Mn4RhPt (F-43m)

Mn4RhPt was built from Cr4RhPt (F-43m) by replacing Cr by Mn.

How was it computed?
The geometry is from r2SCAN (VASP, 500 eV cutoff) under symmetry constraints. Single-point runs followed with PBEsol+SOC (VASP). Values from PBEsol (VASP) follow a separate relaxation.

Computing times, on virtual CPUs of a shared Intel Xeon server
Method | k-points | One run
r2SCAN (VASP) | 9×9×9 | 5.8 min on 2 CPUs
PBEsol (VASP) | 9×9×9 | 2.4 min on 1 CPU
PBEsol+SOC (VASP) | 9×9×9 | 2.5 min on 16 CPUs
SCAN (VASP) | 9×9×9 | 13 min on 1 CPU
TM (VASP) | 9×9×9 | 5 min on 2 CPUs
One run is the wall time to compute the 6-atom cell from scratch, at fixed geometry with those k-points, plus any analysis of its bands, orbitals and charges, which differs between methods.

r2SCAN tends to overstate a metal's moments. The formation energy's elemental references include antiferromagnetic fcc Mn. The density of states is a broadened average over interpolated bands, and can be 20% or more from the value at the Fermi level itself. Bulk Mn4RhPt was computed with parallel spins. At its relaxed geometry under PBEsol, the lower of two antiparallel starts ends about 30 meV per magnetic atom lower, so the moment, gap and stability given are not the ground state's. That test may not hold for r2SCAN, which finds much larger moments.

Where are the atoms?
data_Mn4RhPt
_symmetry_space_group_name_H-M 'F-43m'
_symmetry_Int_Tables_number 216
_cell_length_a 6.655
_cell_length_b 6.655
_cell_length_c 6.655
_cell_angle_alpha 90
_cell_angle_beta 90
_cell_angle_gamma 90
loop_
_atom_site_label
_atom_site_fract_x
_atom_site_fract_y
_atom_site_fract_z
Mn1 0.1254 0.1254 0.6254
Rh1 0 0 0
Pt1 0.25 0.25 0.25

What does the calculation predict?
Property | r2SCAN | PBEsol | PBEsol+SOC
Formation energy (eV/atom) | 0.174 | −0.021 | n/a
Spin moment per atom (μB) | 1.11 | 0.67 | 0.75
Volume per atom (Å³) | 12.28 | 11.79 | n/a
Density of states at E_F (states/eV per atom) | 1.06 | 1.51 | 1.53

It has no band gap in r2SCAN, and the states at the Fermi level are mainly Mn d.

What is known of its stability?
At 0 K, the machine-learned potential PET-OMat-S finds no imaginary vibration in a supercell of 48 atoms. In r2SCAN it is unstable against its elements.